Relaxed structures: Hf5Te

In Hf5Te, every Te atom was replaced by S or Se. Each began in the structure of Hf5Te, and the atoms and the lattice relaxed within its symmetry.

Hf5Te (C2/m), relaxed in GAM (VASP):
{"group": "C2/m", "cell": {"a": 10.492, "b": 4.071, "c": 6.571, "beta": 107.94}, "sites": [["Hf", "2a", 0, 0, 0], ["Hf", "4i", 0.1651, 0.5, 0.3301], ["Hf", "4i", 0.1716, 0.5, 0.8387], ["Te", "2c", 0, 0, 0.5]]}

Hf5Te (C2/m), relaxed in r2SCAN+D3(BJ)-ATM (our DFT code):
{"group": "C2/m", "cell": {"a": 10.604, "b": 3.964, "c": 6.589, "beta": 108.2}, "sites": [["Hf", "2a", 0, 0, 0], ["Hf", "4i", 0.1657, 0.5, 0.3278], ["Hf", "4i", 0.1736, 0.5, 0.841], ["Te", "2c", 0, 0, 0.5]]}

Hf5S (C2/m), unstable to distortion according to a learned potential, relaxed in PBEsol (our DFT code):
{"group": "C2/m", "cell": {"a": 10.723, "b": 3.187, "c": 7.547, "beta": 108.91}, "sites": [["Hf", "2a", 0, 0, 0], ["Hf", "4i", 0.1281, 0.5, 0.3652], ["Hf", "4i", 0.1925, 0.5, 0.8236], ["S", "2c", 0, 0, 0.5]]}

Hf5S (C2/m), unstable to distortion according to a learned potential, relaxed in GAM (VASP):
{"group": "C2/m", "cell": {"a": 10.808, "b": 3.226, "c": 7.7, "beta": 108.75}, "sites": [["Hf", "2a", 0, 0, 0], ["Hf", "4i", 0.1293, 0.5, 0.3639], ["Hf", "4i", 0.1926, 0.5, 0.823], ["S", "2c", 0, 0, 0.5]]}

Hf5S (C2/m), unstable to distortion according to a learned potential, relaxed in HSE06 (our DFT code):
{"group": "C2/m", "cell": {"a": 10.872, "b": 3.241, "c": 7.642, "beta": 108.4}, "sites": [["Hf", "2a", 0, 0, 0], ["Hf", "4i", 0.1263, 0.5, 0.3667], ["Hf", "4i", 0.1958, 0.5, 0.8262], ["S", "2c", 0, 0, 0.5]]}

Hf5Se (C2/m), unstable to distortion according to a learned potential, relaxed in PBEsol (our DFT code):
{"group": "C2/m", "cell": {"a": 12.22, "b": 3.255, "c": 6.32, "beta": 104.28}, "sites": [["Hf", "2a", 0, 0, 0], ["Hf", "4i", 0.153, 0.5, 0.3401], ["Hf", "4i", 0.1704, 0.5, 0.8213], ["Se", "2c", 0, 0, 0.5]]}

Hf5Se (C2/m), unstable to distortion according to a learned potential, relaxed in GAM (VASP):
{"group": "C2/m", "cell": {"a": 12.362, "b": 3.298, "c": 6.534, "beta": 104.5}, "sites": [["Hf", "2a", 0, 0, 0], ["Hf", "4i", 0.1553, 0.5, 0.3406], ["Hf", "4i", 0.1709, 0.5, 0.8247], ["Se", "2c", 0, 0, 0.5]]}

Hf5Se (C2/m), unstable to distortion according to a learned potential, relaxed in r2SCAN+D3(BJ)-ATM (our DFT code):
{"group": "C2/m", "cell": {"a": 12.2, "b": 3.281, "c": 6.424, "beta": 104.46}, "sites": [["Hf", "2a", 0, 0, 0], ["Hf", "4i", 0.1523, 0.5, 0.3403], ["Hf", "4i", 0.1711, 0.5, 0.8218], ["Se", "2c", 0, 0, 0.5]]}

Hf5Se (C2/m), unstable to distortion according to a learned potential, relaxed in HSE06 (our DFT code):
{"group": "C2/m", "cell": {"a": 12.151, "b": 3.297, "c": 6.592, "beta": 104.6}, "sites": [["Hf", "2a", 0, 0, 0], ["Hf", "4i", 0.1509, 0.5, 0.3431], ["Hf", "4i", 0.1726, 0.5, 0.8216], ["Se", "2c", 0, 0, 0.5]]}

Hf5Se (C2/m), held on the lattice of Hf5Te, relaxed in r2SCAN (our DFT code):
{"group": "C2/m", "cell": {"a": 10.634, "b": 3.979, "c": 6.613, "beta": 108.18}, "sites": [["Hf", "2a", 0, 0, 0], ["Hf", "4i", 0.1615, 0.5, 0.3294], ["Hf", "4i", 0.1738, 0.5, 0.8386], ["Se", "2c", 0, 0, 0.5]]}

Hf5Se (C2/m), held on the lattice of Hf5Te, relaxed in PBEsol (our DFT code):
{"group": "C2/m", "cell": {"a": 10.512, "b": 3.959, "c": 6.514, "beta": 108.13}, "sites": [["Hf", "2a", 0, 0, 0], ["Hf", "4i", 0.1612, 0.5, 0.3292], ["Hf", "4i", 0.1723, 0.5, 0.8369], ["Se", "2c", 0, 0, 0.5]]}

Hf5Se (C2/m), held on the lattice of Hf5Te, relaxed in GAM (VASP):
{"group": "C2/m", "cell": {"a": 10.492, "b": 4.071, "c": 6.571, "beta": 107.94}, "sites": [["Hf", "2a", 0, 0, 0], ["Hf", "4i", 0.162, 0.5, 0.33], ["Hf", "4i", 0.1711, 0.5, 0.8379], ["Se", "2c", 0, 0, 0.5]]}

Hf5Se (C2/m), held on the lattice of Hf5Te, relaxed in HSE06 (our DFT code):
{"group": "C2/m", "cell": {"a": 10.684, "b": 3.986, "c": 6.639, "beta": 108.06}, "sites": [["Hf", "2a", 0, 0, 0], ["Hf", "4i", 0.1607, 0.5, 0.3311], ["Hf", "4i", 0.1748, 0.5, 0.8389], ["Se", "2c", 0, 0, 0.5]]}
